Crystal record: Ho3Co11C4 (P6/mmm)

The starting structure is that of Lu3Co11B4 (P6/mmm), with Lu replaced by Ho, and B replaced by C.

VASP relaxed the atoms and the lattice in PBE, with PBE PAW potentials (C, Co, Ho_3), a 520 eV cutoff, Gaussian smearing of 0.1 eV and 6×6×3 k-points along the computed cell's own vectors. The spins are collinear and spin–orbit coupling is left out, so no moment has an orbital part. An atom's moment is the part within a sphere round it, so the atoms' moments needn't add up to the cell's. In a test, such moments on V to Ni lay typically 0.2 to 0.4 μB from measured ordered moments. In a test, a search of spin orders like the one below ended with antiparallel spins for three in four known antiferromagnets, and with parallel ones for seven in eight ferromagnets.

Computing times, on virtual CPUs of a shared Intel Xeon server
Method | k-points | Work | Runs | Total CPU time
PBE (VASP) | 6×6×3 | 1 cell of 18 atoms, relaxed | 3 | 49 min
A total includes any relaxation, mostly from another method's geometry, and further runs for band edges, spin states, other properties or references, whose cells and meshes can differ.

The 4f electrons of Ho are frozen in the core, as in Ho³⁺, so no computed moment includes theirs. By Hund's rules the free ion has 10 μB, from spin and orbit together, and a crystal's field can lower that. The PBE formation energy is against the pure elements, each relaxed by the same method, and has no fitted corrections. In a test on known compounds, such values lay typically 0.05 eV per atom from measured enthalpies, and over 0.18 in one case of ten. It doesn't show whether the crystal is stable against other compounds.

The crystal is hexagonal, P6/mmm (No. 191), with a = 4.999 Å, c = 9.511 Å. These and the sites are of the conventional cell, and the computed one has 18 atoms.

Element | Site | Position | Spin moment in PBE, without the 4f electrons of Ho (μB)
C | 4h | 1/3, 2/3, 0.3496 | 0.00
Co | 2c | 1/3, 2/3, 0 | 1.59
Co | 3g | 0, 1/2, 1/2 | 0.11
Co | 6i | 0, 1/2, 0.2162 | 0.31
Ho | 1a | 0, 0, 0 | −0.16
Ho | 2e | 0, 0, 0.3415 | −0.10

Net spin moment of the 18-atom cell, without the 4f electrons of Ho: PBE gives 4.87 μB
Formation energy: PBE gives −0.157 eV/atom
Volume: PBE gives 11.44 Å³ per atom

In PBE the state given has parallel spins, and no gap or one of under 0.1 eV. Its spins started with sizes of 2.5 μB on Co. The crystal was first relaxed from a start with parallel spins, and one other pattern of signs was then tried at that geometry. The first state is the one given. The other had antiparallel spins that cancel, and lay 34 meV per atom of Co above it. An order that wasn't tried may lie lower. The relaxation kept the symmetry of the atoms and their starting spins. Any distortions of under 0.02 Å were then averaged out.